Relaxed structures: YSbTe4

Hydrostatic pressure was applied to YSbTe4. The atoms and the lattice relaxed at each pressure.

YSbTe4 (P-6m2), unstable to distortion according to a learned potential, relaxed in PBE (GPAW):
{"group": "P-6m2", "cell": {"a": 4.359, "c": 12.416}, "sites": [["Sb", "1a", 0, 0, 0], ["Te", "2g", 0, 0, 0.3611], ["Te", "2h", "1/3", "2/3", 0.1498], ["Y", "1d", "1/3", "2/3", 0.5]]}

YSbTe4 (P-6m2), at 1.5 GPa, relaxed in PBE (GPAW):
{"group": "P-6m2", "cell": {"a": 4.273, "c": 12.31}, "sites": [["Sb", "1a", 0, 0, 0], ["Te", "2g", 0, 0, 0.3575], ["Te", "2h", "1/3", "2/3", 0.1526], ["Y", "1d", "1/3", "2/3", 0.5]]}

YSbTe4 (P-6m2), at 3 GPa, relaxed in PBE (GPAW):
{"group": "P-6m2", "cell": {"a": 4.2, "c": 12.264}, "sites": [["Sb", "1a", 0, 0, 0], ["Te", "2g", 0, 0, 0.355], ["Te", "2h", "1/3", "2/3", 0.1544], ["Y", "1d", "1/3", "2/3", 0.5]]}

YSbTe4 (P-6m2), at 4.5 GPa, relaxed in PBE (GPAW):
{"group": "P-6m2", "cell": {"a": 4.133, "c": 12.252}, "sites": [["Sb", "1a", 0, 0, 0], ["Te", "2g", 0, 0, 0.3531], ["Te", "2h", "1/3", "2/3", 0.1557], ["Y", "1d", "1/3", "2/3", 0.5]]}
